Relaxed structures: WMoSe2Te2

Sheets with different numbers of (100) layers were taken from layered WMoSe2Te2, stacked as in the bulk. Indices refer to the conventional cell of the ordered crystal (Cm). Each sheet stands free in vacuum, and its atoms and in-plane lattice relaxed.

WMoSe2Te2 (Cm), relaxed in HSE06+D3 (VASP):
{"group": "Cm", "cell": {"a": 14.04, "b": 3.375, "c": 5.85, "beta": 99.37}, "sites": [["Mo", "2a", 0.0003, 0.5, 0.1579], ["Se", "2a", 0.1183, 0.5, 0.8774], ["Se", "2a", 0.3811, 0, 0.7872], ["Te", "2a", 0.1308, 0, 0.3865], ["Te", "2a", 0.3692, 0.5, 0.2815], ["W", "2a", 0.4993, 0.5, 0.6758]]}

WMoSe2Te2 (Cm), relaxed in rVV10 (our DFT code):
{"group": "Cm", "cell": {"a": 14.076, "b": 3.475, "c": 6.026, "beta": 99.79}, "sites": [["Mo", "2a", 0.0005, 0.5, 0.1566], ["Se", "2a", 0.1206, 0.5, 0.8781], ["Se", "2a", 0.3787, 0, 0.7854], ["Te", "2a", 0.1327, 0, 0.3891], ["Te", "2a", 0.3674, 0.5, 0.28], ["W", "2a", 0.499, 0.5, 0.677]]}

WMoSe2Te2 (Cm), relaxed in r2SCAN+D3(BJ) (our DFT code):
{"group": "Cm", "cell": {"a": 13.991, "b": 3.414, "c": 5.925, "beta": 99.53}, "sites": [["Mo", "2a", 0.4996, 0, 0.8432], ["Se", "2a", 0.1196, 0.5, 0.2135], ["Se", "2a", 0.3811, 0, 0.1231], ["Te", "2a", 0.1311, 0, 0.7182], ["Te", "2a", 0.3688, 0.5, 0.6124], ["W", "2a", 0.0008, 0, 0.3232]]}

A sheet of WMoSe2Te2 (Cm), 1 layer, relaxed in HSE06+D3 (VASP):
6
Lattice="5.8481 0 0 0 3.3762 0 0 0 16.6802" pbc="T T F"
Te 3.895 0 6.523
Se 0.98 1.688 6.702
W 1.898 0 8.344
Mo 4.922 1.688 8.344
Se 0.98 1.688 9.985
Te 3.895 0 10.164

A sheet of WMoSe2Te2 (Cm), 1 layer, relaxed in rVV10 (our DFT code):
6
Lattice="6.0034 0 0 0 3.4679 0 0 0 16.6802" pbc="T T F"
Te 3.995 0 6.491
Se 1.009 1.734 6.671
W 1.944 0 8.344
Mo 5.056 1.734 8.344
Se 1.009 1.734 10.016
Te 3.995 0 10.196

A sheet of WMoSe2Te2 (Cm), 1 layer, relaxed in r2SCAN+D3(BJ) (our DFT code):
6
Lattice="5.9191 0 0 0 3.4161 0 0 0 16.6802" pbc="T T F"
Te 3.938 0 6.523
Se 0.996 1.708 6.703
W 1.917 0 8.344
Mo 4.986 1.708 8.344
Se 0.996 1.708 9.985
Te 3.938 0 10.164

A sheet of WMoSe2Te2 (Cm), 2 layers, relaxed in HSE06+D3 (VASP):
12
Lattice="5.8493 0 0 0 3.3756 0 0 0 23.6171" pbc="T T F"
Te 3.895 0 6.512
Se 0.985 1.688 6.693
W 1.9 0 8.337
Mo 4.926 1.688 8.329
Se 0.978 1.688 9.976
Te 3.903 0 10.146
Te 2.729 1.688 13.477
Se 5.672 0 13.649
Mo 3.763 0 15.29
W 0.733 1.688 15.295
Se 5.666 0 16.934
Te 2.734 1.688 17.109

A sheet of WMoSe2Te2 (Cm), 2 layers, relaxed in rVV10 (our DFT code):
12
Lattice="6.0137 0 0 0 3.4713 0 0 0 23.6171" pbc="T T F"
Te 3.998 0 6.48
Se 1.015 1.736 6.663
W 1.946 0 8.339
Mo 5.068 1.736 8.326
Se 1.004 1.736 10.011
Te 4.012 0 10.174
Te 2.803 1.736 13.447
Se 5.837 0 13.614
Mo 3.877 0 15.29
W 0.749 1.736 15.296
Se 5.83 0 16.966
Te 2.81 1.736 17.14

A sheet of WMoSe2Te2 (Cm), 2 layers, relaxed in r2SCAN+D3(BJ) (our DFT code):
12
Lattice="5.9218 0 0 0 3.4153 0 0 0 23.6171" pbc="T T F"
Te 3.934 0 6.529
Se 0.997 1.708 6.711
Mo 4.988 1.708 8.344
W 1.914 0 8.356
Se 0.987 1.708 9.996
Te 3.945 0 10.161
Te 2.763 1.708 13.461
Se 5.75 0 13.629
Mo 3.82 0 15.273
W 0.742 1.708 15.277
Se 5.744 0 16.917
Te 2.769 1.708 17.091

A sheet of WMoSe2Te2 (Cm), 3 layers, relaxed in HSE06+D3 (VASP):
18
Lattice="5.8491 0 0 0 3.3762 0 0 0 30.554" pbc="T T F"
Te 3.886 0 6.502
Se 0.976 1.688 6.684
W 1.892 0 8.327
Mo 4.916 1.688 8.319
Se 0.969 1.688 9.966
Te 3.895 0 10.137
Te 2.727 1.688 13.465
Se 5.675 0 13.64
Mo 3.765 0 15.275
W 0.734 1.688 15.289
Se 5.662 0 16.926
Te 2.742 1.688 17.092
Te 1.578 0 20.422
Se 4.52 1.688 20.595
W 5.432 0 22.241
Mo 2.612 1.688 22.236
Se 4.515 1.688 23.88
Te 1.583 0 24.055

A sheet of WMoSe2Te2 (Cm), 3 layers, relaxed in rVV10 (our DFT code):
18
Lattice="6.0174 0 0 0 3.4725 0 0 0 30.554" pbc="T T F"
Te 4 0 6.477
Se 1.016 1.736 6.659
W 1.946 0 8.335
Mo 5.071 1.736 8.322
Se 1.004 1.736 10.007
Te 4.014 0 10.17
Te 2.799 1.736 13.435
Se 5.844 0 13.606
Mo 3.881 0 15.272
W 0.747 1.736 15.292
Se 5.825 0 16.962
Te 2.821 1.736 17.119
Te 1.612 0 20.388
Se 4.648 1.736 20.555
W 5.575 0 22.236
Mo 2.687 1.736 22.23
Se 4.641 1.736 23.906
Te 1.62 0 24.079

A sheet of WMoSe2Te2 (Cm), 3 layers, relaxed in r2SCAN+D3(BJ) (our DFT code):
18
Lattice="5.9229 0 0 0 3.415 0 0 0 30.554" pbc="T T F"
Te 3.935 0 6.541
Se 0.998 1.708 6.723
W 1.915 0 8.368
Mo 4.989 1.708 8.356
Se 0.988 1.708 10.008
Te 3.946 0 10.173
Te 2.756 1.708 13.468
Se 5.752 0 13.638
Mo 3.819 0 15.273
W 0.737 1.708 15.29
Se 5.735 0 16.929
Te 2.774 1.708 17.088
Te 1.588 0 20.386
Se 4.577 1.708 20.553
W 5.49 0 22.202
Mo 2.646 1.708 22.197
Se 4.57 1.708 23.841
Te 1.594 0 24.016
